Relaxed structures: AgSb3

In AgSb3, every Sb atom was replaced by As, Sn or Pb. Each began in the structure of AgSb3, and the atoms and the lattice relaxed within its symmetry.

AgPb3 (Pm-3m), held on the lattice of AgSb3, relaxed in PBE (VASP):
{"group": "Pm-3m", "cell": {"a": 4.679}, "sites": [["Ag", "1a", 0, 0, 0], ["Pb", "3c", 0, 0.5, 0.5]]}
